Relaxed structures: MgCd2STe2

Biaxial strain was applied to MgCd2STe2 in the (100) plane. Positive strain is tensile. Indices refer to the conventional cell of the ordered crystal (Imm2). On the tetragonal axes of the simpler crystal in which Mg and Cd aren't told apart, (100) is of the type {100}. The atoms and the rest of the lattice relaxed, so that the only stress is the imposed one.

MgCd2STe2 (Imm2), relaxed in LDA (SIESTA):
{"group": "Imm2", "cell": {"a": 4.375, "b": 4.393, "c": 18.047}, "sites": [["Cd", "2b", 0, 0.5, 0.349], ["Cd", "2b", 0, 0.5, 0.6652], ["Mg", "2b", 0, 0.5, 0.9837], ["S", "2a", 0, 0, 0.9203], ["Te", "2a", 0, 0, 0.2576], ["Te", "2a", 0, 0, 0.5742]]}

MgCd2STe2 (Imm2), +1% biaxial strain in the (100) plane, relaxed in PBE (VASP):
{"group": "Imm2", "cell": {"a": 4.451, "b": 4.558, "c": 18.907}, "sites": [["Cd", "2a", 0, 0, 0.3347], ["Cd", "2a", 0, 0, 0.6506], ["Mg", "2a", 0, 0, 0.0149], ["S", "2b", 0, 0.5, 0.5785], ["Te", "2b", 0, 0.5, 0.2435], ["Te", "2b", 0, 0.5, 0.9278]]}

MgCd2STe2 (Imm2), +1% biaxial strain in the (100) plane, relaxed in LDA (SIESTA):
{"group": "Imm2", "cell": {"a": 4.348, "b": 4.419, "c": 18.228}, "sites": [["Cd", "2b", 0, 0.5, 0.3339], ["Cd", "2b", 0, 0.5, 0.6506], ["Mg", "2b", 0, 0.5, 0.0154], ["S", "2a", 0, 0, 0.5808], ["Te", "2a", 0, 0, 0.2432], ["Te", "2a", 0, 0, 0.9262]]}

MgCd2STe2 (Imm2), +2% biaxial strain in the (100) plane, relaxed in PBE (VASP):
{"group": "Imm2", "cell": {"a": 4.416, "b": 4.603, "c": 19.095}, "sites": [["Cd", "2a", 0, 0, 0.334], ["Cd", "2a", 0, 0, 0.6505], ["Mg", "2a", 0, 0, 0.0142], ["S", "2b", 0, 0.5, 0.5791], ["Te", "2b", 0, 0.5, 0.2442], ["Te", "2b", 0, 0.5, 0.9281]]}

MgCd2STe2 (Imm2), +2% biaxial strain in the (100) plane, relaxed in LDA (SIESTA):
{"group": "Imm2", "cell": {"a": 4.307, "b": 4.462, "c": 18.408}, "sites": [["Cd", "2a", 0, 0, 0.333], ["Cd", "2a", 0, 0, 0.6503], ["Mg", "2a", 0, 0, 0.0144], ["S", "2b", 0, 0.5, 0.5817], ["Te", "2b", 0, 0.5, 0.244], ["Te", "2b", 0, 0.5, 0.9266]]}

MgCd2STe2 (Imm2), +3% biaxial strain in the (100) plane, relaxed in PBE (VASP):
{"group": "Imm2", "cell": {"a": 4.383, "b": 4.649, "c": 19.282}, "sites": [["Cd", "2a", 0, 0, 0.3335], ["Cd", "2a", 0, 0, 0.6503], ["Mg", "2a", 0, 0, 0.0136], ["S", "2b", 0, 0.5, 0.5796], ["Te", "2b", 0, 0.5, 0.2447], ["Te", "2b", 0, 0.5, 0.9283]]}

MgCd2STe2 (Imm2), +3% biaxial strain in the (100) plane, relaxed in LDA (SIESTA):
{"group": "Imm2", "cell": {"a": 4.267, "b": 4.506, "c": 18.589}, "sites": [["Cd", "2b", 0, 0.5, 0.3323], ["Cd", "2b", 0, 0.5, 0.65], ["Mg", "2b", 0, 0.5, 0.0136], ["S", "2a", 0, 0, 0.5825], ["Te", "2a", 0, 0, 0.2447], ["Te", "2a", 0, 0, 0.9269]]}

MgCd2STe2 (Imm2), +3% biaxial strain in the (100) plane, other dimensions held, relaxed in PBE (VASP):
{"group": "Imm2", "cell": {"a": 4.489, "b": 4.649, "c": 19.282}, "sites": [["Cd", "2a", 0, 0, 0.3344], ["Cd", "2a", 0, 0, 0.6512], ["Mg", "2a", 0, 0, 0.0142], ["S", "2b", 0, 0.5, 0.5788], ["Te", "2b", 0, 0.5, 0.2439], ["Te", "2b", 0, 0.5, 0.9275]]}

MgCd2STe2 (Imm2), +3% biaxial strain in the (100) plane, other dimensions held, relaxed in LDA (SIESTA):
{"group": "Imm2", "cell": {"a": 4.392, "b": 4.506, "c": 18.589}, "sites": [["Cd", "2a", 0, 0, 0.3334], ["Cd", "2a", 0, 0, 0.6511], ["Mg", "2a", 0, 0, 0.0146], ["S", "2b", 0, 0.5, 0.5817], ["Te", "2b", 0, 0.5, 0.2436], ["Te", "2b", 0, 0.5, 0.9257]]}
